Trigonal Ti2Nb3CrN6 from first principles

The starting structure is that of TiN (Fm-3m), with 1/2 of the Ti replaced by Nb and 1/6 of the Ti replaced by Cr in one ordered arrangement.

Method
The geometry is from PBEsol (VASP, 520 eV cutoff) under symmetry constraints. Single-point runs followed with r2SCAN (VASP). Values from the machine-learned potential PET-OMat-S follow a separate relaxation.

Computing times, on virtual CPUs of a shared server
Method | k-points | One run
PBEsol (VASP) | 11×11×2 | 3.4 min on 6 CPUs
r2SCAN (VASP) | 11×11×2 | 13 min on 4 CPUs
PET-OMat-S | n/a | under 1 s on 1 CPU
One run is the wall time to compute the 12-atom cell from scratch, at fixed geometry with those k-points, plus any analysis of its bands, orbitals and charges, which differs between methods.

A machine-learned potential finds that this structure, once disturbed, distorts and gains at least 16 meV per atom. The spins were started parallel, and another order may lie lower.

Structure
The crystal is trigonal, P3m1 (No. 156), with a = 3.020 Å, c = 14.823 Å. Its sites are N 1c (2/3, 1/3, 0.0766), 1a (0, 0, 0.2362), 1b (1/3, 2/3, 0.4142), 1c (2/3, 1/3, 0.5923), 1a (0, 0, 0.7519), 1b (1/3, 2/3, 0.9288); Ti 1b (1/3, 2/3, 0.1578), 1b (1/3, 2/3, 0.6718); Cr 1a (0, 0, 0.0024); Nb 1c (2/3, 1/3, 0.3248), 1a (0, 0, 0.5035), 1c (2/3, 1/3, 0.8399).

Properties
Method | Formation energy (eV/atom) | Spin moment per atom (μB) | Volume per atom (Å³) | Bulk modulus (GPa)
PBEsol | −1.355 | 0.18 | 9.76 | n/a
PET-OMat-S | −1.131 | n/a | 10.17 | 255
r2SCAN | n/a | 0.20 | n/a | n/a

It has no band gap in PBEsol, and the states at the Fermi level are mainly Nb d and Ti d.

Stability
At 0 K, PET-OMat-S finds it unstable, with imaginary vibration in a supercell of 48 atoms (down to 224i cm⁻¹).